Relaxed structures: TaFeNiAl

In TaFeNiAl, a fraction x of the Al atoms was replaced by Ga. Every composition used one cell of 12 atoms with 3 of these sites, and the atoms and the lattice relaxed.

TaFeNiAl (I-4m2), spin-polarized, relaxed in r2SCAN:
{"group": "I-4m2", "cell": {"a": 4.206, "c": 5.95}, "sites": [["Al", "2b", 0, 0, 0.5], ["Fe", "2d", 0, 0.5, 0.75], ["Ni", "2c", 0, 0.5, 0.25], ["Ta", "2a", 0, 0, 0]]}

TaFeNiAl (I-4m2), spin-polarized, relaxed in PBEsol:
{"group": "I-4m2", "cell": {"a": 4.173, "c": 5.905}, "sites": [["Al", "2a", 0, 0, 0], ["Fe", "2c", 0, 0.5, 0.25], ["Ni", "2d", 0, 0.5, 0.75], ["Ta", "2b", 0, 0, 0.5]]}

Ta3Fe3Ni3Al2Ga (Imm2), spin-polarized, relaxed in PBEsol:
{"group": "Imm2", "cell": {"a": 4.172, "b": 12.517, "c": 5.91}, "sites": [["Al", "4d", 0, 0.1671, 0.4997], ["Fe", "2a", 0, 0, 0.2534], ["Fe", "4d", 0, 0.3322, 0.2483], ["Ga", "2b", 0, 0.5, 0.5004], ["Ni", "2a", 0, 0, 0.7466], ["Ni", "4d", 0, 0.3322, 0.7517], ["Ta", "2b", 0, 0.5, 0.0002], ["Ta", "4d", 0, 0.1658, 0]]}

Ta3Fe3Ni3AlGa2 (Imm2), spin-polarized, relaxed in PBEsol:
{"group": "Imm2", "cell": {"a": 4.171, "b": 12.513, "c": 5.911}, "sites": [["Al", "2b", 0, 0.5, 0.4995], ["Fe", "2a", 0, 0, 0.2466], ["Fe", "4d", 0, 0.3345, 0.2517], ["Ga", "4d", 0, 0.1662, 0.5002], ["Ni", "2a", 0, 0, 0.7533], ["Ni", "4d", 0, 0.3344, 0.7483], ["Ta", "2b", 0, 0.5, 0.9999], ["Ta", "4d", 0, 0.1675, 0.0001]]}

TaFeNiGa (I-4m2), spin-polarized, relaxed in r2SCAN:
{"group": "I-4m2", "cell": {"a": 4.203, "c": 5.941}, "sites": [["Fe", "2c", 0, 0.5, 0.25], ["Ga", "2a", 0, 0, 0], ["Ni", "2d", 0, 0.5, 0.75], ["Ta", "2b", 0, 0, 0.5]]}

TaFeNiGa (started in I-4m2), spin-polarized, relaxed in PBEsol:
{"group": "Imm2", "cell": {"a": 4.171, "b": 4.172, "c": 5.907}, "sites": [["Fe", "2b", 0, 0.5, 0.2499], ["Ga", "2a", 0, 0, 0.5], ["Ni", "2b", 0, 0.5, 0.7501], ["Ta", "2a", 0, 0, 0]]}
